Relaxed structures: BaSrHf2O6

A uniaxial stress strained BaSrHf2O6 along [100]. Positive strain is tensile. The atoms and the rest of the lattice relaxed, so that the only stress is the imposed one.

BaSrHf2O6 (Cmmm), relaxed in PBEsol (Quantum ESPRESSO):
{"group": "Cmmm", "cell": {"a": 8.209, "b": 8.253, "c": 4.149}, "sites": [["Ba", "2a", 0, 0, 0], ["Hf", "4f", 0.25, 0.25, 0.5], ["O", "4e", 0.25, 0.25, 0], ["O", "4h", 0.2157, 0.5, 0.5], ["O", "4j", 0, 0.2221, 0.5], ["Sr", "2b", 0, 0.5, 0]]}

BaSrHf2O6 (Cmmm), -1.5% uniaxial strain along [100], relaxed in PBEsol (Quantum ESPRESSO):
{"group": "Cmmm", "cell": {"a": 8.086, "b": 8.266, "c": 4.166}, "sites": [["Ba", "2a", 0, 0, 0], ["Hf", "4f", 0.25, 0.25, 0.5], ["O", "4e", 0.25, 0.25, 0], ["O", "4h", 0.2109, 0.5, 0.5], ["O", "4j", 0, 0.2161, 0.5], ["Sr", "2b", 0, 0.5, 0]]}

BaSrHf2O6 (Cmmm), -0.75% uniaxial strain along [100], relaxed in PBEsol (Quantum ESPRESSO):
{"group": "Cmmm", "cell": {"a": 8.148, "b": 8.26, "c": 4.157}, "sites": [["Ba", "2a", 0, 0, 0], ["Hf", "4f", 0.25, 0.25, 0.5], ["O", "4e", 0.25, 0.25, 0], ["O", "4h", 0.2134, 0.5, 0.5], ["O", "4j", 0, 0.2192, 0.5], ["Sr", "2b", 0, 0.5, 0]]}

BaSrHf2O6 (Cmmm), +0.75% uniaxial strain along [100], relaxed in PBEsol (Quantum ESPRESSO):
{"group": "Cmmm", "cell": {"a": 8.247, "b": 8.271, "c": 4.141}, "sites": [["Ba", "2a", 0, 0, 0], ["Hf", "4f", 0.25, 0.25, 0.5], ["O", "4e", 0.25, 0.25, 0], ["O", "4h", 0.2251, 0, 0.5], ["O", "4j", 0, 0.2817, 0.5], ["Sr", "2b", 0, 0.5, 0]]}

BaSrHf2O6 (Cmmm), +1.5% uniaxial strain along [100], relaxed in PBEsol (Quantum ESPRESSO):
{"group": "Cmmm", "cell": {"a": 8.241, "b": 8.332, "c": 4.134}, "sites": [["Ba", "2a", 0, 0, 0], ["Hf", "4f", 0.25, 0.25, 0.5], ["O", "4e", 0.25, 0.25, 0], ["O", "4h", 0.2282, 0, 0.5], ["O", "4j", 0, 0.2789, 0.5], ["Sr", "2b", 0, 0.5, 0]]}

BaSrHf2O6 (Cmmm), +1.5% uniaxial strain along [100], other dimensions held, relaxed in PBEsol (Quantum ESPRESSO):
{"group": "Cmmm", "cell": {"a": 8.253, "b": 8.332, "c": 4.149}, "sites": [["Ba", "2a", 0, 0, 0], ["Hf", "4f", 0.25, 0.25, 0.5], ["O", "4e", 0.25, 0.25, 0], ["O", "4h", 0.2279, 0, 0.5], ["O", "4j", 0, 0.2789, 0.5], ["Sr", "2b", 0, 0.5, 0]]}
